Relaxed structures: Zn4P6N12S

A uniaxial stress strained Zn4P6N12S along [111]. Positive strain is tensile. The atoms and the rest of the lattice relaxed, so that the only stress is the imposed one.

Zn4P6N12S (I-43m), relaxed in r2SCAN (VASP):
{"group": "I-43m", "cell": {"a": 8.168}, "sites": [["N", "24g", 0.0893, 0.3598, 0.6402], ["P", "12d", 0, 0.25, 0.5], ["S", "2a", 0, 0, 0], ["Zn", "8c", 0.1659, 0.1659, 0.1659]]}

Zn4P6N12S (I-43m), relaxed in PBEsol (Quantum ESPRESSO):
{"group": "I-43m", "cell": {"a": 8.177}, "sites": [["N", "24g", 0.0918, 0.3602, 0.6398], ["P", "12d", 0, 0.25, 0.5], ["S", "2a", 0, 0, 0], ["Zn", "8c", 0.1651, 0.1651, 0.1651]]}

Zn4P6N12S (I-43m), -1.5% uniaxial strain along [111], relaxed in r2SCAN (VASP):
{"group": "R3m", "cell": {"a": 11.594, "c": 6.968}, "sites": [["N", "9b", 0.0355, 0.5178, 0.2489], ["N", "9b", 0.1801, 0.0901, 0.5403], ["N", "18c", 0.0596, 0.3907, 0.9386], ["P", "18c", 0.0841, 0.4173, 0.1674], ["S", "3a", 0, 0, 0.0019], ["Zn", "3a", 0, 0, 0.6671], ["Zn", "9b", 0.2203, 0.1101, 0.1092]]}

Zn4P6N12S (I-43m), -1.5% uniaxial strain along [111], relaxed in PBEsol (Quantum ESPRESSO):
{"group": "R3m", "cell": {"a": 11.608, "c": 6.975}, "sites": [["N", "9b", 0.0336, 0.5168, 0.2499], ["N", "9b", 0.1787, 0.0894, 0.5425], ["N", "18c", 0.0612, 0.3919, 0.9368], ["P", "18c", 0.0841, 0.4173, 0.1674], ["S", "3a", 0, 0, 0.0022], ["Zn", "3a", 0, 0, 0.6693], ["Zn", "9b", 0.2193, 0.1097, 0.1088]]}

Zn4P6N12S (I-43m), -3% uniaxial strain along [111], relaxed in r2SCAN (VASP):
{"group": "R3m", "cell": {"a": 11.639, "c": 6.861}, "sites": [["N", "9b", 0.0373, 0.5186, 0.2515], ["N", "9b", 0.1798, 0.0899, 0.5412], ["N", "18c", 0.0595, 0.3919, 0.9366], ["P", "18c", 0.0848, 0.418, 0.1681], ["S", "3a", 0, 0, 0.0045], ["Zn", "3a", 0, 0, 0.6667], ["Zn", "9b", 0.2196, 0.1098, 0.1076]]}

Zn4P6N12S (I-43m), -3% uniaxial strain along [111], relaxed in PBEsol (Quantum ESPRESSO):
{"group": "R3m", "cell": {"a": 11.654, "c": 6.869}, "sites": [["N", "9b", 0.0354, 0.5177, 0.2525], ["N", "9b", 0.1785, 0.0892, 0.5434], ["N", "18c", 0.0611, 0.3932, 0.9347], ["P", "18c", 0.0848, 0.4181, 0.1681], ["S", "3a", 0, 0, 0.0047], ["Zn", "3a", 0, 0, 0.6685], ["Zn", "9b", 0.2186, 0.1093, 0.1074]]}

Zn4P6N12S (I-43m), -4.5% uniaxial strain along [111], relaxed in r2SCAN (VASP):
{"group": "R3m", "cell": {"a": 11.686, "c": 6.755}, "sites": [["N", "9b", 0.0391, 0.5195, 0.2543], ["N", "9b", 0.1794, 0.0897, 0.5416], ["N", "18c", 0.0007, 0.274, 0.2677], ["P", "18c", 0.0857, 0.4188, 0.1687], ["S", "3a", 0, 0, 0.0075], ["Zn", "3a", 0, 0, 0.6662], ["Zn", "9b", 0.2192, 0.1096, 0.1066]]}

Zn4P6N12S (I-43m), -4.5% uniaxial strain along [111], relaxed in PBEsol (Quantum ESPRESSO):
{"group": "R3m", "cell": {"a": 11.702, "c": 6.763}, "sites": [["N", "9b", 0.0373, 0.5186, 0.2554], ["N", "9b", 0.1782, 0.0891, 0.5442], ["N", "18c", 0.0003, 0.2723, 0.2659], ["P", "18c", 0.0856, 0.4188, 0.1688], ["S", "3a", 0, 0, 0.0074], ["Zn", "3a", 0, 0, 0.6676], ["Zn", "9b", 0.218, 0.109, 0.1059]]}

Zn4P6N12S (I-43m), -4.5% uniaxial strain along [111], other dimensions held, relaxed in r2SCAN (VASP):
{"group": "R3m", "cell": {"a": 11.551, "c": 6.755}, "sites": [["N", "9b", 0.0367, 0.5183, 0.2534], ["N", "9b", 0.1787, 0.0894, 0.5431], ["N", "18c", 0.0606, 0.3937, 0.9343], ["P", "18c", 0.0852, 0.4184, 0.1683], ["S", "3a", 0, 0, 0.0064], ["Zn", "3a", 0, 0, 0.6699], ["Zn", "9b", 0.2175, 0.1087, 0.1063]]}

Zn4P6N12S (I-43m), -4.5% uniaxial strain along [111], other dimensions held, relaxed in PBEsol (Quantum ESPRESSO):
{"group": "R3m", "cell": {"a": 11.564, "c": 6.763}, "sites": [["N", "9b", 0.0348, 0.5174, 0.2545], ["N", "9b", 0.1775, 0.0888, 0.5457], ["N", "18c", 0.0623, 0.3949, 0.9325], ["P", "18c", 0.0852, 0.4184, 0.1684], ["S", "3a", 0, 0, 0.0063], ["Zn", "3a", 0, 0, 0.6714], ["Zn", "9b", 0.2163, 0.1081, 0.1055]]}
